Relaxed structures from a DFT study of Mo on Al's site in AlN (P63mc)

They can include metastable forms and reference structures, such as a clean host or a free molecule. Learned potentials proposed many of the starting structures, and made any amorphous part.

A periodic cell (Al31MoN32, charge +3), relaxed in r2SCAN:
64
Lattice="7.7677 2.6908 -4.9791 -1.5535 8.0724 -4.9791 7.7677 2.6908 4.9791" pbc="T T T"
N 4.661 9.87 -8.05
N 7.765 9.869 -8.053
Al 6.215 8.971 -7.454
N 4.664 6.276 -5.566
N 7.771 6.266 -5.553
N 3.113 8.963 -5.564
N 6.22 8.972 -5.56
N 9.312 8.975 -5.566
N 10.865 11.665 -5.566
Mo 7.765 4.483 -5.02
Al 3.103 7.177 -4.967
Al 4.665 9.861 -4.975
Al 7.766 9.86 -4.966
Al 10.869 9.87 -4.972
Al 4.582 4.524 -4.947
Al 6.141 7.224 -4.947
Al 9.393 7.228 -4.947
Al 12.417 12.469 -4.947
N 7.764 4.486 -3.153
N 1.553 4.488 -3.07
N 4.661 4.487 -3.072
N 10.869 4.484 -3.075
N 3.108 7.175 -3.073
N 6.212 7.174 -3.072
N 9.318 7.173 -3.071
N 12.419 7.176 -3.066
N 4.657 9.864 -3.07
N 7.766 9.863 -3.062
N 10.873 9.867 -3.077
N 13.976 9.874 -3.067
Al 3.1 3.587 -2.483
Al 1.565 6.28 -2.484
Al 4.651 6.283 -2.47
Al 10.873 6.276 -2.475
Al 3.111 8.958 -2.484
Al 6.21 8.974 -2.483
Al 9.331 8.978 -2.483
Al 12.419 8.974 -2.49
Al 10.871 11.646 -2.483
Al 6.14 3.548 -2.445
Al 9.393 3.545 -2.443
Al 7.765 6.363 -2.444
N 1.542 0.904 -0.576
N 3.107 3.588 -0.584
N 6.219 3.592 -0.573
N 9.315 3.591 -0.571
N 4.653 6.281 -0.579
N 7.766 6.272 -0.572
N 10.874 6.271 -0.581
N 13.992 6.281 -0.578
N 6.213 8.968 -0.584
N 9.328 8.966 -0.585
Al 3.19 1.83 0.031
Al 4.659 4.502 0.008
Al 7.767 4.484 0.013
Al 10.879 4.488 0.012
Al 6.196 7.167 0.007
Al 9.329 7.174 0.004
Al 7.776 9.776 0.031
N 7.763 4.487 1.946
N 10.876 4.487 1.917
Al 6.189 3.577 2.401
Al 9.339 3.577 2.401
Al 7.764 6.304 2.396

A periodic cell (Al31MoN32, charge +1, atomic moments summing to 1.8 μB), relaxed in r2SCAN:
64
Lattice="7.7677 2.6908 -4.9791 -1.5535 8.0724 -4.9791 7.7677 2.6908 4.9791" pbc="T T T"
N 4.659 9.869 -8.045
N 7.77 9.864 -8.043
Al 3.111 8.965 -7.459
Al 6.212 8.975 -7.458
N 4.669 6.273 -5.558
N 7.766 6.413 -5.591
N 3.128 8.964 -5.564
N 6.211 8.988 -5.565
N 9.326 8.986 -5.565
N 10.862 11.645 -5.565
Mo 7.765 4.485 -5.128
Al 4.597 4.493 -4.95
Al 3.109 7.174 -4.973
Al 9.357 7.224 -4.951
Al 4.665 9.87 -4.976
Al 7.768 9.865 -4.978
Al 10.873 9.866 -4.966
Al 12.403 12.501 -4.951
Al 6.174 7.225 -4.95
N 1.561 4.492 -3.08
N 4.655 4.485 -3.063
N 7.765 4.486 -3.051
N 10.877 4.483 -3.065
N 3.109 7.173 -3.079
N 6.211 7.179 -3.062
N 9.317 7.175 -3.066
N 12.411 7.181 -3.082
N 4.658 9.855 -3.079
N 7.769 9.853 -3.081
N 10.874 9.866 -3.068
N 13.969 9.877 -3.082
Al 3.103 3.584 -2.48
Al 6.197 3.581 -2.467
Al 9.335 3.579 -2.467
Al 1.565 6.283 -2.481
Al 4.656 6.28 -2.478
Al 7.764 6.295 -2.467
Al 10.868 6.277 -2.48
Al 3.108 8.957 -2.481
Al 6.215 8.973 -2.48
Al 9.326 8.968 -2.48
Al 12.426 8.97 -2.484
N 1.668 0.829 -0.613
N 3.099 3.583 -0.579
N 6.214 3.596 -0.563
N 9.31 3.593 -0.564
N 13.864 6.212 -0.612
N 4.654 6.282 -0.584
N 7.759 6.273 -0.563
N 10.856 6.271 -0.587
N 6.214 8.978 -0.578
N 9.336 8.953 -0.585
Al 3.168 1.801 0.028
Al 4.652 4.496 0
Al 7.763 4.486 0.038
Al 10.876 4.484 0.001
Al 6.2 7.177 0.001
Al 9.32 7.169 0.003
Al 7.792 9.809 0.028
N 10.887 4.489 1.898
N 7.765 4.486 2.005
Al 9.368 3.561 2.45
Al 6.164 3.562 2.451
Al 7.765 6.333 2.452

A periodic cell (Al31MoN32, charge -1), relaxed in r2SCAN:
64
Lattice="7.7677 2.6908 -4.9791 -1.5535 8.0724 -4.9791 7.7677 2.6908 4.9791" pbc="T T T"
N 7.774 9.849 -8.035
N 4.659 9.853 -8.04
Al 3.106 8.97 -7.452
Al 6.214 8.965 -7.456
N 4.669 6.273 -5.553
N 7.765 6.544 -5.597
N 3.147 8.966 -5.559
N 6.204 9.003 -5.567
N 9.344 8.995 -5.562
N 10.864 11.627 -5.562
Mo 7.771 4.483 -5.474
Al 3.108 7.174 -4.975
Al 4.671 9.89 -4.981
Al 7.771 9.871 -4.991
Al 10.879 9.864 -4.956
Al 4.601 4.477 -4.941
Al 0.033 7.129 -4.943
Al 6.191 7.231 -4.941
Al 9.343 7.22 -4.944
Al 12.4 12.516 -4.944
N 1.557 4.485 -3.09
N 4.638 4.49 -3.054
N 7.765 4.486 -3.109
N 10.893 4.488 -3.056
N 3.106 7.176 -3.08
N 6.198 7.193 -3.053
N 9.332 7.184 -3.061
N 12.418 7.182 -3.096
N 4.662 9.863 -3.09
N 7.774 9.854 -3.098
N 10.879 9.864 -3.057
N 13.971 9.872 -3.096
Al -0.004 3.611 -2.474
Al 3.089 3.573 -2.477
Al 6.233 3.601 -2.528
Al 9.3 3.6 -2.525
Al 1.562 6.27 -2.476
Al 4.656 6.281 -2.479
Al 7.766 6.256 -2.528
Al 10.879 6.281 -2.477
Al 3.118 8.966 -2.476
Al 6.218 8.992 -2.477
Al 9.321 8.97 -2.473
Al 12.444 8.96 -2.479
N 1.791 0.76 -0.624
N 3.101 3.581 -0.575
N 6.207 3.598 -0.604
N 9.318 3.589 -0.602
N 13.75 6.148 -0.618
N 4.654 6.282 -0.587
N 7.754 6.279 -0.603
N 10.84 6.27 -0.588
N 9.343 8.935 -0.58
N 6.217 8.978 -0.575
Al 3.163 1.788 0.036
Al 4.661 4.49 -0.009
Al 7.764 4.486 -0.001
Al 10.872 4.479 -0.011
Al 6.21 7.172 -0.008
Al 9.306 7.154 -0.002
N 7.771 4.483 1.905
N 10.888 4.486 1.881
Al 6.192 3.58 2.506
Al 9.348 3.572 2.499

A periodic cell (Al31MoN32, charge -1, atomic moments summing to 3.2 μB), relaxed in r2SCAN:
64
Lattice="7.7677 2.6908 -4.9791 -1.5535 8.0724 -4.9791 7.7677 2.6908 4.9791" pbc="T T T"
N 4.645 9.876 -8.037
N 7.771 9.86 -8.023
Al 6.199 8.985 -7.451
Al 3.102 8.981 -7.445
N 4.628 6.298 -5.555
N 7.71 6.51 -5.633
N 6.187 9.015 -5.561
N 9.337 8.975 -5.551
N 10.878 11.644 -5.551
N 3.131 8.987 -5.55
Mo 7.882 4.409 -4.994
Al -0.017 7.157 -4.953
Al 3.075 7.194 -4.97
Al 6.171 7.22 -4.968
Al 9.299 7.158 -4.963
Al 7.769 9.848 -4.982
Al 4.653 9.886 -4.962
Al 10.866 9.872 -4.957
Al 12.434 12.586 -4.962
N 1.55 4.49 -3.076
N 4.644 4.495 -3.064
N 3.097 7.181 -3.07
N 6.197 7.184 -3.065
N 9.304 7.183 -3.059
N 12.388 7.2 -3.088
N 7.761 9.842 -3.096
N 4.653 9.866 -3.075
N 10.854 9.878 -3.056
N 13.941 9.887 -3.087
N 10.882 4.485 -3.044
N 7.756 4.49 -2.877
Al -0.026 3.639 -2.49
Al 3.096 3.59 -2.484
Al 6.191 3.589 -2.452
Al 1.556 6.274 -2.464
Al 4.649 6.285 -2.481
Al 7.755 6.297 -2.453
Al 10.852 6.283 -2.472
Al 3.112 8.969 -2.463
Al 6.206 8.977 -2.484
Al 9.308 8.968 -2.466
Al 12.406 8.982 -2.472
Al 9.324 3.585 -2.448
N 1.826 0.743 -0.694
N 13.746 6.213 -0.654
N 3.11 3.604 -0.593
N 4.644 6.288 -0.586
N 10.819 6.279 -0.583
N 9.316 8.942 -0.571
N 6.201 8.957 -0.594
N 6.192 3.606 -0.543
N 9.325 3.585 -0.539
N 7.74 6.287 -0.543
Al 3.119 1.817 0.027
Al 4.637 4.506 0.005
Al 7.761 4.488 0.028
Al 10.891 4.492 -0.003
Al 6.184 7.185 0.006
Al 9.298 7.174 0.016
Al 12.364 7.192 0.012
N 10.893 4.502 1.882
N 7.762 4.486 1.979
Al 9.37 3.56 2.448
Al 6.154 3.585 2.487

A periodic cell (Al31MoN32, charge -3), relaxed in r2SCAN:
64
Lattice="7.7677 2.6908 -4.9791 -1.5535 8.0724 -4.9791 7.7677 2.6908 4.9791" pbc="T T T"
N 4.62 9.816 -8.021
N 7.795 9.804 -8.017
Al 6.205 8.957 -7.451
Al 3.066 8.962 -7.442
N 7.744 6.376 -5.726
N 4.625 6.298 -5.561
N 9.344 8.935 -5.552
N 6.195 8.96 -5.562
N 10.915 11.657 -5.552
N 3.067 8.97 -5.549
Al 4.734 4.495 -4.973
Al 6.241 7.106 -4.973
Al 9.255 7.081 -4.959
Al 3.077 7.192 -4.961
Al -0.064 7.275 -4.959
Al 4.63 9.845 -4.979
Al 7.778 9.826 -4.988
Al 10.869 9.869 -4.966
Al 12.479 12.662 -4.958
Mo 7.765 4.485 -4.308
N 1.555 4.478 -3.105
N 4.59 4.489 -3.052
N 3.102 7.179 -3.059
N 6.175 7.233 -3.051
N 12.398 7.209 -3.106
N 4.666 9.868 -3.105
N 7.758 9.852 -3.107
N 10.857 9.876 -3.068
N 13.938 9.875 -3.106
N 10.941 4.492 -3.039
N 9.343 7.234 -3.043
Al 6.128 3.544 -2.467
Al 9.396 3.544 -2.473
Al 3.063 3.575 -2.481
Al 1.566 6.235 -2.463
Al 4.657 6.28 -2.483
Al 10.88 6.293 -2.472
Al 7.761 6.374 -2.467
Al 3.151 8.98 -2.463
Al 6.202 9.013 -2.482
Al 9.306 9.008 -2.463
Al 12.412 8.979 -2.479
N 7.759 4.489 -2.385
N 1.621 0.858 -0.759
N 13.886 6.25 -0.747
N 6.117 3.544 -0.557
N 9.411 3.535 -0.557
N 3.081 3.586 -0.59
N 4.654 6.282 -0.59
N 10.872 6.299 -0.582
N 7.757 6.384 -0.557
N 6.201 8.992 -0.591
N 9.298 9.004 -0.57
Al 7.762 4.488 -0.238
Al 2.991 1.797 0.019
Al 4.615 4.483 -0.002
Al 10.914 4.496 -0.009
Al 6.192 7.215 -0.002
Al 9.324 7.213 0
N 7.754 4.492 1.737
N 10.882 4.499 1.871
Al 6.223 3.618 2.414
Al 9.283 3.61 2.405
Al 7.746 6.255 2.414

A periodic cell (Al31MoN32, charge -3, atomic moments summing to 1.4 μB), relaxed in r2SCAN:
64
Lattice="7.7677 2.6908 -4.9791 -1.5535 8.0724 -4.9791 7.7677 2.6908 4.9791" pbc="T T T"
N 7.768 9.84 -8.021
N 4.66 9.851 -8.035
Al 3.105 8.979 -7.433
Al 6.209 8.959 -7.44
N 7.701 6.661 -5.574
N 0.438 8.712 -5.641
N 6.183 9.037 -5.557
Mo 7.887 4.422 -5.497
N 4.616 6.303 -5.536
N 3.168 8.997 -5.542
N 9.364 8.98 -5.548
N 10.885 11.616 -5.548
Al 9.319 7.148 -4.954
Al 3.057 7.203 -4.968
Al 4.667 9.918 -4.96
Al 7.781 9.851 -4.99
Al 12.446 12.57 -4.953
Al 4.569 4.503 -4.934
Al -0.014 7.134 -4.946
Al 6.15 7.247 -4.933
Al 10.88 9.862 -4.939
N 1.541 4.48 -3.075
N 7.761 4.489 -3.06
N 3.087 7.186 -3.067
N 9.333 7.182 -3.056
N 12.429 7.187 -3.077
N 7.778 9.843 -3.108
N 4.657 9.879 -3.074
N 13.972 9.86 -3.077
N 4.616 4.502 -3.042
N 10.897 4.496 -3.042
N 6.176 7.205 -3.041
N 10.876 9.865 -3.036
Al 3.067 3.562 -2.459
Al 6.224 3.606 -2.541
Al 9.297 3.601 -2.533
Al 1.551 6.259 -2.458
Al 4.641 6.289 -2.467
Al 7.757 6.261 -2.541
Al 10.881 6.287 -2.461
Al 3.121 8.979 -2.458
Al 6.216 9.016 -2.46
Al 9.311 8.965 -2.455
Al 12.446 8.959 -2.451
Al -0.002 3.569 -2.396
N 3.154 3.619 -0.572
N 6.212 3.612 -0.609
N 9.34 3.575 -0.607
N 13.622 6.144 -0.594
N 4.653 6.283 -0.573
N 7.746 6.268 -0.608
N 10.802 6.269 -0.578
N 6.209 8.915 -0.572
N 9.328 8.899 -0.564
Al 3.129 1.825 0.032
Al 4.684 4.5 0.014
Al 7.781 4.476 -0.009
Al 10.893 4.477 -0.01
Al 6.211 7.148 0.014
Al 9.281 7.141 0.019
N 7.778 4.478 1.862
N 10.899 4.486 1.872
Al 9.347 3.572 2.535
Al 6.23 3.599 2.583

A periodic cell (Al31MoN32, charge -2, atomic moments summing to 3.8 μB), relaxed in r2SCAN:
64
Lattice="7.7677 2.6908 -4.9791 -1.5535 8.0724 -4.9791 7.7677 2.6908 4.9791" pbc="T T T"
N 7.788 9.846 -8.042
N 4.646 9.857 -8.046
Al 3.095 8.97 -7.459
Al 6.212 8.971 -7.467
N 7.759 6.5 -5.728
N 4.635 6.294 -5.583
N 3.113 8.973 -5.566
N 6.202 8.98 -5.578
N 9.355 8.96 -5.569
N 10.899 11.636 -5.568
Al 4.684 4.492 -4.988
Al 9.304 7.136 -4.981
Al -0.019 7.203 -4.981
Al 3.088 7.186 -4.985
Al 6.22 7.152 -4.989
Al 7.782 9.83 -4.995
Al 4.655 9.854 -4.985
Al 10.879 9.864 -4.98
Al 12.453 12.592 -4.981
Mo 7.773 4.481 -4.746
N 1.576 4.488 -3.11
N 4.647 4.481 -3.074
N 10.902 4.477 -3.062
N 3.113 7.172 -3.084
N 6.211 7.189 -3.075
N 9.322 7.192 -3.067
N 12.398 7.199 -3.112
N 4.669 9.845 -3.109
N 7.766 9.837 -3.116
N 10.864 9.872 -3.08
N 13.946 9.881 -3.113
N 7.772 4.482 -2.598
Al 3.1 3.581 -2.5
Al 6.19 3.572 -2.451
Al 1.569 6.258 -2.482
Al 4.669 6.274 -2.503
Al 10.872 6.279 -2.487
Al 3.133 8.966 -2.482
Al 6.216 8.978 -2.5
Al 9.314 8.979 -2.481
Al 12.418 8.975 -2.495
Al 9.355 3.568 -2.448
Al 7.769 6.307 -2.45
N 1.748 0.785 -0.754
N 13.786 6.176 -0.748
N 3.111 3.589 -0.608
N 4.662 6.278 -0.607
N 10.859 6.284 -0.598
N 6.214 8.965 -0.609
N 9.321 8.962 -0.587
N 6.165 3.566 -0.546
N 9.382 3.552 -0.545
N 7.762 6.332 -0.546
Al 7.773 4.481 -0.113
Al 3.074 1.796 -0.001
Al 4.638 4.489 -0.011
Al 10.913 4.49 -0.016
Al 6.2 7.193 -0.011
Al 9.329 7.187 -0.006
N 7.765 4.486 1.828
N 10.899 4.5 1.864
Al 6.201 3.587 2.417
Al 9.331 3.582 2.411
Al 7.762 6.29 2.417

A periodic cell (Al31MoN32, atomic moments summing to 0.9 μB), relaxed in r2SCAN:
64
Lattice="7.7677 2.6908 -4.9791 -1.5535 8.0724 -4.9791 7.7677 2.6908 4.9791" pbc="T T T"
N 4.657 9.868 -8.046
N 7.77 9.856 -8.042
Al 3.107 8.967 -7.462
Al 6.21 8.974 -7.463
N 4.673 6.271 -5.564
N 7.783 6.476 -5.617
N 3.142 8.967 -5.571
N 6.212 8.99 -5.571
N 9.339 8.992 -5.571
N 10.863 11.634 -5.571
Mo 7.725 4.51 -5.297
Al 4.613 4.481 -4.954
Al 0.034 7.142 -4.953
Al 3.106 7.176 -4.983
Al 6.193 7.219 -4.954
Al 9.358 7.225 -4.953
Al 4.671 9.873 -4.984
Al 7.772 9.869 -4.987
Al 10.881 9.863 -4.969
Al 12.404 12.5 -4.953
N 1.567 4.492 -3.093
N 4.654 4.482 -3.066
N 7.765 4.486 -3.072
N 10.885 4.487 -3.063
N 3.113 7.172 -3.088
N 6.213 7.183 -3.066
N 9.318 7.178 -3.067
N 12.411 7.182 -3.098
N 4.661 9.851 -3.093
N 7.768 9.854 -3.093
N 10.879 9.864 -3.071
N 13.968 9.878 -3.098
Al -0.002 3.646 -2.523
Al 3.103 3.582 -2.483
Al 6.226 3.601 -2.493
Al 9.313 3.592 -2.506
Al 1.566 6.281 -2.488
Al 4.662 6.278 -2.49
Al 7.761 6.262 -2.492
Al 10.869 6.28 -2.484
Al 3.111 8.957 -2.488
Al 6.217 8.976 -2.483
Al 9.323 8.971 -2.484
Al 12.435 8.966 -2.489
N 1.718 0.802 -0.618
N 3.1 3.576 -0.582
N 6.211 3.596 -0.574
N 9.317 3.59 -0.585
N 13.818 6.166 -0.638
N 4.66 6.279 -0.595
N 7.759 6.277 -0.574
N 10.856 6.27 -0.592
N 9.34 8.94 -0.592
N 6.22 8.981 -0.583
Al 3.153 1.781 0.026
Al 4.651 4.49 -0.012
Al 7.769 4.484 0.018
Al 10.874 4.479 -0.008
Al 6.205 7.181 -0.012
Al 9.32 7.163 -0.005
N 10.886 4.491 1.886
N 7.763 4.488 1.987
Al 6.163 3.561 2.456
Al 9.364 3.563 2.488

A periodic cell (Al31MoN32, atomic moments summing to 2.5 μB), relaxed in r2SCAN:
64
Lattice="7.7677 2.6908 -4.9791 -1.5535 8.0724 -4.9791 7.7677 2.6908 4.9791" pbc="T T T"
N 4.662 9.875 -8.061
N 7.776 9.858 -8.049
Al 3.118 8.971 -7.469
Al 6.21 8.977 -7.467
N 4.65 6.285 -5.575
N 7.73 6.474 -5.624
N 3.152 8.971 -5.575
N 6.206 8.997 -5.575
N 9.334 8.986 -5.575
N 10.867 11.64 -5.575
Mo 7.821 4.454 -5.13
Al 4.611 4.501 -4.968
Al 3.102 7.178 -4.989
Al 6.176 7.21 -4.967
Al 9.326 7.204 -4.975
Al 4.673 9.879 -4.981
Al 7.77 9.855 -4.99
Al 10.873 9.867 -4.975
Al 12.405 12.538 -4.974
N 1.558 4.488 -3.089
N 4.65 4.489 -3.07
N 10.887 4.482 -3.069
N 3.107 7.176 -3.091
N 6.205 7.182 -3.069
N 9.314 7.17 -3.082
N 12.405 7.188 -3.103
N 7.773 9.844 -3.098
N 4.66 9.861 -3.089
N 10.87 9.869 -3.077
N 13.96 9.88 -3.103
N 7.782 4.476 -3.005
Al -0.014 3.642 -2.514
Al 3.102 3.583 -2.491
Al 6.207 3.592 -2.484
Al 9.338 3.578 -2.469
Al 1.566 6.277 -2.488
Al 4.656 6.281 -2.492
Al 7.761 6.282 -2.484
Al 10.866 6.278 -2.488
Al 3.115 8.96 -2.488
Al 6.216 8.976 -2.491
Al 9.325 8.959 -2.49
Al 12.422 8.973 -2.492
N 1.78 0.767 -0.642
N 3.098 3.582 -0.591
N 6.21 3.602 -0.57
N 9.321 3.588 -0.562
N 13.793 6.213 -0.644
N 4.651 6.284 -0.598
N 7.753 6.275 -0.57
N 10.846 6.272 -0.596
N 9.342 8.929 -0.596
N 6.214 8.981 -0.591
Al 3.178 1.793 0.016
Al 4.646 4.498 -0.014
Al 7.766 4.485 0.027
Al 10.885 4.488 -0.011
Al 6.196 7.181 -0.014
Al 9.317 7.158 -0.003
Al 7.805 9.806 0.016
N 10.896 4.492 1.881
N 7.775 4.481 1.996
Al 6.16 3.573 2.465
Al 9.385 3.551 2.451

A periodic cell (Al31MoN32, charge +2, atomic moments summing to 0.9 μB), relaxed in r2SCAN:
64
Lattice="7.7677 2.6908 -4.9791 -1.5535 8.0724 -4.9791 7.7677 2.6908 4.9791" pbc="T T T"
N 7.765 9.871 -8.052
N 4.66 9.87 -8.042
Al 3.105 8.96 -7.46
Al 6.215 8.973 -7.457
N 4.673 6.272 -5.563
N 7.798 6.332 -5.566
N 3.117 8.963 -5.563
N 6.219 8.978 -5.563
N 9.322 8.98 -5.566
N 10.864 11.653 -5.565
Mo 7.737 4.493 -5.064
Al 4.591 4.507 -4.951
Al 3.109 7.175 -4.971
Al 6.167 7.22 -4.955
Al 4.665 9.862 -4.975
Al 7.77 9.863 -4.974
Al 10.873 9.866 -4.969
Al 9.387 7.228 -4.943
Al 12.415 12.47 -4.943
N 1.555 4.491 -3.073
N 4.657 4.486 -3.069
N 7.753 4.489 -3.113
N 10.867 4.483 -3.069
N 3.108 7.175 -3.078
N 6.21 7.177 -3.073
N 9.316 7.172 -3.062
N 12.417 7.177 -3.069
N 4.656 9.861 -3.071
N 7.767 9.858 -3.074
N 10.873 9.866 -3.072
N 13.974 9.875 -3.073
Al 3.102 3.586 -2.481
Al 6.167 3.568 -2.453
Al 9.351 3.568 -2.462
Al 1.562 6.284 -2.485
Al 4.653 6.283 -2.475
Al 7.757 6.325 -2.457
Al 10.87 6.275 -2.475
Al 3.105 8.958 -2.483
Al 6.213 8.973 -2.483
Al 9.327 8.973 -2.482
Al 12.422 8.973 -2.488
N 1.587 0.887 -0.61
N 3.111 3.583 -0.579
N 6.218 3.591 -0.568
N 9.312 3.592 -0.571
N 13.939 6.228 -0.574
N 4.657 6.28 -0.581
N 7.765 6.272 -0.571
N 10.866 6.27 -0.582
N 6.22 8.97 -0.581
N 9.331 8.966 -0.585
Al 3.168 1.81 0.029
Al 4.659 4.497 0.006
Al 7.766 4.485 0.023
Al 10.877 4.484 0.006
Al 6.203 7.171 0.004
Al 9.324 7.175 0.003
Al 7.783 9.811 0.024
N 10.881 4.489 1.906
N 7.761 4.487 1.967
Al 6.182 3.571 2.429
Al 9.348 3.571 2.424
Al 7.764 6.315 2.427

A periodic cell (Al31MoN32, atomic moments summing to 2.5 μB), relaxed in r2SCAN:
64
Lattice="7.7677 2.6908 -4.9791 -1.5535 8.0724 -4.9791 7.7677 2.6908 4.9791" pbc="T T T"
N 4.646 9.859 -8.021
N 7.763 9.857 -8.024
Al 3.099 8.96 -7.424
Al 6.199 8.97 -7.436
N 7.728 6.457 -5.614
N 4.647 6.268 -5.532
N 3.112 8.966 -5.527
N 6.194 8.989 -5.542
N 9.327 8.954 -5.534
N 10.858 11.622 -5.538
Mo 7.89 4.539 -4.984
Al 7.769 9.839 -4.958
Al 4.612 4.469 -4.944
Al 9.329 7.147 -4.931
Al 3.093 7.171 -4.948
Al 6.162 7.216 -4.943
Al 10.862 9.848 -4.939
Al 4.648 9.867 -4.942
Al 12.392 12.524 -4.94
N 1.553 4.479 -3.059
N 3.098 7.162 -3.051
N 12.406 7.172 -3.054
N 7.763 9.83 -3.067
N 13.947 9.873 -3.063
N 4.65 4.478 -3.047
N 10.878 4.469 -3.027
N 6.205 7.163 -3.044
N 9.312 7.168 -3.032
N 4.654 9.848 -3.048
N 10.865 9.86 -3.039
N 7.752 4.469 -2.924
Al 3.101 3.577 -2.464
Al 4.648 6.266 -2.458
Al 10.863 6.265 -2.451
Al 3.106 8.948 -2.452
Al 6.208 8.962 -2.458
Al 9.32 8.956 -2.457
Al 12.413 8.959 -2.453
Al 6.179 3.565 -2.433
Al 9.337 3.571 -2.424
Al 1.553 6.264 -2.448
Al 7.765 6.289 -2.425
N 1.708 0.766 -0.636
N 3.12 3.587 -0.574
N 13.835 6.198 -0.586
N 4.648 6.273 -0.562
N 10.839 6.256 -0.56
N 9.33 8.935 -0.561
N 6.202 8.963 -0.558
N 6.2 3.586 -0.534
N 9.316 3.572 -0.528
N 7.747 6.274 -0.527
Al 4.649 4.487 0.031
Al 7.758 4.473 0.049
Al 10.878 4.47 0.026
Al 6.184 7.173 0.028
Al 9.315 7.157 0.031
Al 7.783 9.795 0.037
Al 3.103 1.804 0.051
N 10.88 4.479 1.918
N 7.76 4.478 1.988
Al 9.35 3.547 2.463
Al 6.174 3.564 2.524
Al 7.746 6.315 2.469

A periodic cell (Al77MoN78, charge +3), relaxed in r2SCAN:
156
Lattice="10.8748 2.6908 4.9791 6.2141 5.3816 -9.9581 -1.5535 8.0724 9.9581" pbc="T T T"
Al 7.849 6.231 -7.425
N 4.672 6.283 -5.571
N 7.761 6.282 -5.568
N 10.867 6.278 -5.559
Al 4.671 4.481 -4.962
Al 7.767 4.479 -4.955
Al 9.325 7.176 -4.954
Al 12.414 7.168 -4.964
Al 6.217 7.174 -4.95
N 4.667 4.49 -3.071
N 7.771 4.488 -3.062
N 6.217 7.174 -3.068
N 9.322 7.173 -3.062
N 12.429 7.175 -3.066
N 15.538 7.176 -3.082
N 7.767 9.86 -3.072
N 10.875 9.865 -3.077
N 13.984 9.867 -3.084
Al 3.123 3.595 -2.496
Al 6.219 3.586 -2.484
Al 4.665 6.282 -2.476
Al 7.769 6.28 -2.472
Al 10.873 6.278 -2.472
Al 13.97 6.266 -2.476
Al 6.218 8.966 -2.476
Al 9.323 8.969 -2.481
Al 12.41 8.966 -2.476
Al 15.457 8.923 -2.448
N 1.55 0.899 -0.591
N 3.108 3.587 -0.59
N 6.211 3.583 -0.583
N 4.657 6.282 -0.581
N 7.765 6.28 -0.574
N 10.878 6.281 -0.557
N 13.992 6.283 -0.581
N 6.216 8.972 -0.581
N 9.327 8.971 -0.583
N 12.438 8.973 -0.583
N 4.66 11.66 -0.589
N 7.777 11.659 -0.591
N 10.879 11.658 -0.588
N 13.987 11.657 -0.584
Al 3.203 1.831 0.023
Al 1.635 4.547 0.024
Al 4.679 4.498 0.005
Al 7.756 4.488 -0.007
Al 10.877 4.483 -0.021
Al 3.114 7.19 0.007
Al 6.211 7.179 0.009
Al 9.312 7.185 -0.006
Al 12.443 7.185 -0.005
Al 4.661 9.844 0.008
Al 7.775 9.855 0.006
Al 10.879 9.869 0.005
Al 13.982 9.872 0.017
Al 6.229 12.455 0.025
Al 9.335 12.548 0.007
Al 12.428 12.551 0.007
N 0.001 1.793 1.816
N 3.106 1.793 1.896
N 1.554 4.481 1.895
N 4.654 4.482 1.902
N 7.758 4.487 1.909
N 10.876 4.483 1.938
N 3.107 7.175 1.902
N 6.21 7.178 1.907
N 9.315 7.182 1.911
N 12.44 7.182 1.91
N 4.66 9.872 1.903
N 7.766 9.87 1.904
N 10.876 9.867 1.905
N 13.989 9.866 1.907
N 15.539 12.55 1.907
N 6.212 12.558 1.896
N 9.319 12.558 1.904
N 12.428 12.552 1.905
Al 9.297 3.571 2.368
Al 10.877 6.308 2.368
Al 3.116 3.591 2.51
Al 6.201 3.58 2.486
Al 1.561 6.295 2.501
Al 4.659 6.28 2.493
Al 7.754 6.287 2.481
Al 3.11 8.968 2.496
Al 6.213 8.972 2.494
Al 9.321 8.986 2.487
Al 12.431 8.987 2.488
Al 4.662 11.647 2.513
Al 7.783 11.65 2.505
Al 10.875 11.66 2.496
Al 13.981 11.659 2.496
Al 9.338 14.34 2.505
Al 12.418 14.337 2.487
N 0.002 3.575 4.386
N 3.103 3.58 4.395
N 6.207 3.579 4.388
N 9.326 3.589 4.388
N 1.557 6.268 4.394
N 4.661 6.272 4.39
N 7.768 6.278 4.388
N 10.876 6.273 4.388
N 3.114 8.966 4.394
N 6.219 8.972 4.393
N 9.322 8.98 4.391
N 12.424 8.979 4.391
N 4.664 11.663 4.398
N 7.765 11.668 4.398
N 10.867 11.663 4.397
N 13.977 11.667 4.395
N 12.416 14.35 4.391
Mo 10.876 4.483 4.924
Al 1.561 4.481 4.996
Al 4.646 4.486 4.987
Al 7.672 4.523 5.003
Al 3.111 7.173 4.982
Al 6.193 7.187 4.982
Al 9.239 7.238 5.002
Al 1.573 9.869 4.971
Al 4.665 9.864 4.986
Al 7.758 9.881 4.99
Al 10.873 9.881 4.992
Al 12.418 12.545 4.988
Al 9.318 12.558 4.999
Al 13.968 15.146 5.004
N 0.002 7.163 6.887
N 3.109 7.173 6.881
N 6.219 7.172 6.878
N 9.321 7.172 6.875
N 1.565 9.871 6.886
N 4.665 9.867 6.884
N 7.769 9.868 6.889
N 10.876 9.864 6.891
N 9.323 12.556 6.905
N 12.428 12.556 6.889
Al 0.028 8.953 7.347
Al 1.569 6.267 7.465
Al 4.662 6.277 7.473
Al 7.755 6.285 7.489
Al 10.875 6.369 7.509
Al 3.125 8.961 7.463
Al 6.214 8.967 7.472
Al 9.318 8.986 7.481
Al 7.767 11.66 7.484
Al 10.877 11.659 7.482
N 3.113 8.96 9.366
N 6.217 8.961 9.371
N 9.326 8.958 9.376
N 7.767 11.655 9.4
N 10.881 11.656 9.398
Al 9.317 7.169 9.974
Al 7.767 9.848 9.951
Al 10.881 9.849 9.952
Al 4.676 9.862 9.959
N 4.659 9.864 11.859
N 7.768 9.853 11.867
Al 9.323 8.952 12.441
